Sr3VCr2O9 (P63/mmc)

The starting structure is that of Ba3Cr2MoO9 (P63/mmc), with Mo replaced by V, and Ba replaced by Sr.

Method
VASP relaxed the atoms and the lattice in PBE+U, with PBE PAW potentials (O, V_pv, Cr_pv, Sr_sv), a 520 eV cutoff, Gaussian smearing of 0.05 eV, U = 3.25 eV on V d, U = 3.7 eV on Cr d and 5×5×2 k-points along the computed cell's own vectors. r2SCAN was run once at that geometry, with no U, from the same starting spins. Its potential for Cr has the 3p shell in the core. The spins are collinear and spin–orbit coupling is left out, so no moment has an orbital part. An atom's moment is the part within a sphere round it, so the atoms' moments needn't add up to the cell's. In a test, such moments on V to Ni lay typically 0.2 to 0.4 μB from measured ordered moments. In a test, a search of spin orders like the one below ended with antiparallel spins for three in four known antiferromagnets, and with parallel ones for seven in eight ferromagnets.

Computing times, on virtual CPUs of a shared Intel Xeon server
Method | k-points | Work | Runs | Total CPU time
PBE+U (VASP) | 5×5×2 | 1 cell of 30 atoms, relaxed | 9 | 3.9 h
r2SCAN (VASP) | 5×5×2 | 1 cell of 30 atoms, fixed geometry | 1 | 67 min
A total includes any relaxation, mostly from another method's geometry, and further runs for band edges, spin states, other properties or references, whose cells and meshes can differ.

A machine-learned potential finds that the relaxed structure, once disturbed, distorts and gains about 7 meV per atom or more. The PBE+U formation energy is against the pure elements, each relaxed by the same method but with no U on V or Cr. It includes the fitted corrections of Wang et al. (2021) that the Materials Project uses: −0.687 eV for each O, −1.700 eV for each V and −1.999 eV for each Cr. In a test on known compounds, such values lay typically 0.05 eV per atom from measured enthalpies, and over 0.18 in one case of ten. It doesn't show whether the crystal is stable against other compounds.

Results
Net spin moment of the 30-atom cell: PBE+U gives 0.00 μB, r2SCAN gives 0.00 μB
Formation energy: PBE+U gives −2.724 eV/atom
Volume: PBE+U gives 12.09 Å³ per atom

In PBE+U the state given has antiparallel spins that cancel, and a gap at the computed k-points. Its spins started with sizes of 4 μB on Cr. The crystal was first relaxed from a start with parallel spins, and two other patterns of signs were then tried at that geometry. The lower lay 6 meV per atom of Cr below the first state, so it was relaxed in its turn and is the one given. The first had parallel spins, with a net moment of 10.00 μB for this cell. So small a difference leaves the true order open. The relaxation kept the symmetry of the atoms and their starting spins. Any distortions of under 0.02 Å were then averaged out.

Structure
The crystal is hexagonal (P63/mmc). Its 30-atom cell in fractional coordinates:
a, b, c = 5.539, 5.539, 13.655 Å; α, β, γ = 90°, 90°, 120°
O 0.4915 0.9829 0.75
O 0.4915 0.5085 0.75
O 0.0171 0.5085 0.75
O 0.5085 0.0171 0.25
O 0.5085 0.4915 0.25
O 0.9829 0.4915 0.25
O 0.8374 0.6748 0.4204
O 0.8374 0.1626 0.4204
O 0.3252 0.1626 0.4204
O 0.1626 0.3252 0.5796
O 0.1626 0.8374 0.5796
O 0.6748 0.8374 0.5796
O 0.1626 0.3252 0.9204
O 0.1626 0.8374 0.9204
O 0.6748 0.8374 0.9204
O 0.8374 0.6748 0.0796
O 0.8374 0.1626 0.0796
O 0.3252 0.1626 0.0796
V 0 0 0.5
V 0 0 0
Cr 0.3333 0.6667 0.6601
Cr 0.6667 0.3333 0.1601
Cr 0.6667 0.3333 0.3399
Cr 0.3333 0.6667 0.8399
Sr 0 0 0.75
Sr 0 0 0.25
Sr 0.6667 0.3333 0.5957
Sr 0.3333 0.6667 0.4043
Sr 0.3333 0.6667 0.0957
Sr 0.6667 0.3333 0.9043

Spin moments in μB, in the same order of atoms:
PBE+U: −0.04 −0.04 −0.04 0.04 0.04 0.04 0.01 0.01 0.01 −0.01 −0.01 −0.01 −0.01 −0.01 −0.01 0.01 0.01 0.01 0.00 0.00 2.45 −2.45 −2.45 2.45 0.00 0.00 0.00 0.00 0.00 0.00
r2SCAN: 0.00 0.00 0.00 0.00 0.00 0.00 0.00 0.00 0.00 0.00 0.00 0.00 0.00 0.00 0.00 0.00 0.00 0.00 0.00 0.00 2.28 −2.29 −2.29 2.28 0.00 0.00 0.00 0.00 0.00 0.00